Monoclinic Ge2PbC2 from first principles

This crystal was built from Ge2SnC2 (C2/m; itself made from Ge by substitution) by replacing Sn by Pb.

Method
VASP relaxed the cell in r2SCAN, with PBE PAW potentials (C, Ge_d, Pb_d), a 520 eV cutoff, Gaussian smearing of 0.1 eV. A copy was also relaxed with PBEsol (VASP).

Computing times, on virtual CPUs of a shared AMD EPYC server
Method | k-points | One run
r2SCAN (VASP) | 10×10×10 | not given
r2SCAN (GPAW) | 10×10×10 | 33 min on 8 CPUs
PBEsol (VASP) | 10×10×10 | not given
One run is the wall time to compute the 10-atom cell from scratch, at fixed geometry with those k-points, plus any analysis of its bands, orbitals and charges, which differs between methods.

A machine-learned potential finds that this structure, once disturbed, distorts and gains at least 79 meV per atom. The formation energy's elemental references include diamond-cubic C. The density of states is a broadened average over interpolated bands, and can be 20% or more from the value at the Fermi level itself. A review of the runs doubts the density of states from r2SCAN (VASP) and PBEsol (VASP), as the k-mesh, or the interpolation on it, may be too coarse.

Structure
data_Ge2PbC2
_symmetry_space_group_name_H-M 'C2/m'
_symmetry_Int_Tables_number 12
_cell_length_a 14.496
_cell_length_b 2.994
_cell_length_c 8.164
_cell_angle_alpha 90
_cell_angle_beta 116.04
_cell_angle_gamma 90
loop_
_atom_site_label
_atom_site_fract_x
_atom_site_fract_y
_atom_site_fract_z
C1 0.1842 0 0.1485
C2 0.2289 0 0.0162
Ge1 0.2992 0 0.4195
Ge2 0.5961 0 0.1494
Pb1 0.0589 0 0.7147

Stability
In r2SCAN it is unstable against its elements.

Properties
Formation energy (eV/atom): r2SCAN gives 0.725, PBEsol gives 0.660
Volume per atom (Å³): r2SCAN gives 15.92, PBEsol gives 15.48
Density of states at E_F (states/eV per atom): r2SCAN gives 0.30, PBEsol gives 0.30

It has no band gap in r2SCAN, and the states at the Fermi level are mainly Ge p, Pb p and C p. The machine-learned potential PET-OMAD-S has no result, as it relaxes the crystal to another structure.